Crystal record: Sn3GeSi3 (Cm)

The starting structure is that of Si (Fd-3m), with 1/7 of the Si replaced by Ge and 3/7 of the Si replaced by Sn in one ordered arrangement.

VASP relaxed the cell in r2SCAN, with PBE PAW potentials (Si, Ge_d, Sn_d), a 500 eV cutoff, Gaussian smearing of 0.1 eV. A copy was also relaxed with PBEsol (GPAW) and the machine-learned potential PET-OMAD-S.

Computing times, on virtual CPUs of a shared Intel Xeon server
Method | k-points | One run
r2SCAN (VASP) | 8×8×3 | not given
r2SCAN (GPAW) | 8×8×3 | 12 min on 8 CPUs
PBEsol (GPAW) | 8×8×3 | 4.3 min on 8 CPUs
PET-OMAD-S | n/a | under 1 s on 1 CPU
One run is the wall time to compute the 14-atom cell from scratch, at fixed geometry with those k-points, plus any analysis of its bands, orbitals and charges, which differs between methods.

data_Sn3GeSi3
_symmetry_space_group_name_H-M 'Cm'
_symmetry_Int_Tables_number 8
_cell_length_a 13.832
_cell_length_b 4.202
_cell_length_c 12.719
_cell_angle_alpha 90
_cell_angle_beta 95.76
_cell_angle_gamma 90
loop_
_atom_site_label
_atom_site_fract_x
_atom_site_fract_y
_atom_site_fract_z
Si1 0.6155 0 0.6884
Si2 0.4694 0 0.1019
Si3 0.7757 0 0.6515
Si4 0.755 0 0.2233
Si5 0.18 0 0.9827
Si6 0.6405 0 0.07
Ge1 0.9254 0 0.1904
Ge2 0.3506 0 0.9476
Sn1 0.0805 0 0.7973
Sn2 0.0304 0 0.3756
Sn3 0.5075 0 0.5112
Sn4 0.8822 0 0.8314
Sn5 0.3129 0 0.5445
Sn6 0.2243 0 0.3342

Property | Method and value
Band gap (eV) | r2SCAN gives 0.11, PBEsol gives 0.00
Formation energy (eV/atom) | r2SCAN gives 0.115, PBEsol gives 0.099, PET-OMAD-S gives 0.098
Volume per atom (Å³) | r2SCAN gives 26.27, PBEsol gives 26.03, PET-OMAD-S gives 25.98
Bulk modulus (GPa) | PET-OMAD-S gives 59

At 0 K, PET-OMAD-S finds no imaginary vibration in a supercell of 56 atoms. In r2SCAN it is unstable against its elements.